Relaxed structures: HgCd2Zn2S5

Biaxial strain was applied to HgCd2Zn2S5 in the (0001) plane. Positive strain is tensile. Indices refer to the conventional cell of the ordered crystal (R3m). The atoms and the rest of the lattice relaxed, so that the only stress is the imposed one.

HgCd2Zn2S5 (R3m), relaxed in PBE (VASP):
{"group": "R3m", "cell": {"a": 4.053, "c": 50.208}, "sites": [["Cd", "3a", 0, 0, 0.3994], ["Cd", "3a", 0, 0, 0.6018], ["Hg", "3a", 0, 0, 0.1969], ["S", "3a", 0, 0, 0.1458], ["S", "3a", 0, 0, 0.3484], ["S", "3a", 0, 0, 0.5511], ["S", "3a", 0, 0, 0.7521], ["S", "3a", 0, 0, 0.9545], ["Zn", "3a", 0, 0, 0.0012], ["Zn", "3a", 0, 0, 0.7988]]}

HgCd2Zn2S5 (R3m), relaxed in PBEsol (CP2K):
{"group": "R3m", "cell": {"a": 3.996, "c": 49.712}, "sites": [["Cd", "3a", 0, 0, 0.3984], ["Cd", "3a", 0, 0, 0.6008], ["Hg", "3a", 0, 0, 0.8033], ["S", "3a", 0, 0, 0.0455], ["S", "3a", 0, 0, 0.2474], ["S", "3a", 0, 0, 0.449], ["S", "3a", 0, 0, 0.6518], ["S", "3a", 0, 0, 0.8541], ["Zn", "3a", 0, 0, 0.2007], ["Zn", "3a", 0, 0, 0.9991]]}

HgCd2Zn2S5 (R3m), +1% biaxial strain in the (0001) plane, relaxed in PBE (VASP):
{"group": "R3m", "cell": {"a": 4.094, "c": 49.842}, "sites": [["Cd", "3a", 0, 0, 0.3979], ["Cd", "3a", 0, 0, 0.6004], ["Hg", "3a", 0, 0, 0.8027], ["S", "3a", 0, 0, 0.0458], ["S", "3a", 0, 0, 0.2482], ["S", "3a", 0, 0, 0.4491], ["S", "3a", 0, 0, 0.6518], ["S", "3a", 0, 0, 0.8543], ["Zn", "3a", 0, 0, 0.2011], ["Zn", "3a", 0, 0, 0.9987]]}

HgCd2Zn2S5 (R3m), +1% biaxial strain in the (0001) plane, relaxed in PBEsol (CP2K):
{"group": "R3m", "cell": {"a": 4.036, "c": 49.337}, "sites": [["Cd", "3a", 0, 0, 0.3995], ["Cd", "3a", 0, 0, 0.6019], ["Hg", "3a", 0, 0, 0.1971], ["S", "3a", 0, 0, 0.1457], ["S", "3a", 0, 0, 0.348], ["S", "3a", 0, 0, 0.5508], ["S", "3a", 0, 0, 0.7522], ["S", "3a", 0, 0, 0.9543], ["Zn", "3a", 0, 0, 0.0011], ["Zn", "3a", 0, 0, 0.7993]]}

HgCd2Zn2S5 (R3m), +2% biaxial strain in the (0001) plane, relaxed in PBE (VASP):
{"group": "R3m", "cell": {"a": 4.134, "c": 49.485}, "sites": [["Cd", "3a", 0, 0, 0.3999], ["Cd", "3a", 0, 0, 0.6023], ["Hg", "3a", 0, 0, 0.1977], ["S", "3a", 0, 0, 0.1456], ["S", "3a", 0, 0, 0.3481], ["S", "3a", 0, 0, 0.5507], ["S", "3a", 0, 0, 0.7516], ["S", "3a", 0, 0, 0.9539], ["Zn", "3a", 0, 0, 0.0013], ["Zn", "3a", 0, 0, 0.7991]]}

HgCd2Zn2S5 (R3m), +2% biaxial strain in the (0001) plane, relaxed in PBEsol (CP2K):
{"group": "R3m", "cell": {"a": 4.076, "c": 48.898}, "sites": [["Cd", "3a", 0, 0, 0.3978], ["Cd", "3a", 0, 0, 0.6002], ["Hg", "3a", 0, 0, 0.8028], ["S", "3a", 0, 0, 0.0457], ["S", "3a", 0, 0, 0.2482], ["S", "3a", 0, 0, 0.4496], ["S", "3a", 0, 0, 0.6521], ["S", "3a", 0, 0, 0.8548], ["Zn", "3a", 0, 0, 0.2007], ["Zn", "3a", 0, 0, 0.9981]]}

HgCd2Zn2S5 (R3m), +3% biaxial strain in the (0001) plane, relaxed in PBE (VASP):
{"group": "R3m", "cell": {"a": 4.175, "c": 49.139}, "sites": [["Cd", "3a", 0, 0, 0.4001], ["Cd", "3a", 0, 0, 0.6026], ["Hg", "3a", 0, 0, 0.198], ["S", "3a", 0, 0, 0.1454], ["S", "3a", 0, 0, 0.3479], ["S", "3a", 0, 0, 0.5505], ["S", "3a", 0, 0, 0.7513], ["S", "3a", 0, 0, 0.9536], ["Zn", "3a", 0, 0, 0.0014], ["Zn", "3a", 0, 0, 0.7992]]}

HgCd2Zn2S5 (R3m), +3% biaxial strain in the (0001) plane, relaxed in PBEsol (CP2K):
{"group": "R3m", "cell": {"a": 4.116, "c": 48.524}, "sites": [["Cd", "3a", 0, 0, 0.3975], ["Cd", "3a", 0, 0, 0.5999], ["Hg", "3a", 0, 0, 0.8024], ["S", "3a", 0, 0, 0.046], ["S", "3a", 0, 0, 0.2485], ["S", "3a", 0, 0, 0.4498], ["S", "3a", 0, 0, 0.6523], ["S", "3a", 0, 0, 0.8549], ["Zn", "3a", 0, 0, 0.2006], ["Zn", "3a", 0, 0, 0.998]]}

HgCd2Zn2S5 (R3m), +3% biaxial strain in the (0001) plane, other dimensions held, relaxed in PBE (VASP):
{"group": "R3m", "cell": {"a": 4.175, "c": 50.208}, "sites": [["Cd", "3a", 0, 0, 0.3999], ["Cd", "3a", 0, 0, 0.6023], ["Hg", "3a", 0, 0, 0.1977], ["S", "3a", 0, 0, 0.1458], ["S", "3a", 0, 0, 0.3482], ["S", "3a", 0, 0, 0.5508], ["S", "3a", 0, 0, 0.7516], ["S", "3a", 0, 0, 0.9539], ["Zn", "3a", 0, 0, 0.0011], ["Zn", "3a", 0, 0, 0.7988]]}

HgCd2Zn2S5 (R3m), +3% biaxial strain in the (0001) plane, other dimensions held, relaxed in PBEsol (CP2K):
{"group": "R3m", "cell": {"a": 4.116, "c": 49.705}, "sites": [["Cd", "3a", 0, 0, 0.3979], ["Cd", "3a", 0, 0, 0.6002], ["Hg", "3a", 0, 0, 0.8025], ["S", "3a", 0, 0, 0.0461], ["S", "3a", 0, 0, 0.2479], ["S", "3a", 0, 0, 0.4494], ["S", "3a", 0, 0, 0.652], ["S", "3a", 0, 0, 0.8542], ["Zn", "3a", 0, 0, 0.2007], ["Zn", "3a", 0, 0, 0.9991]]}
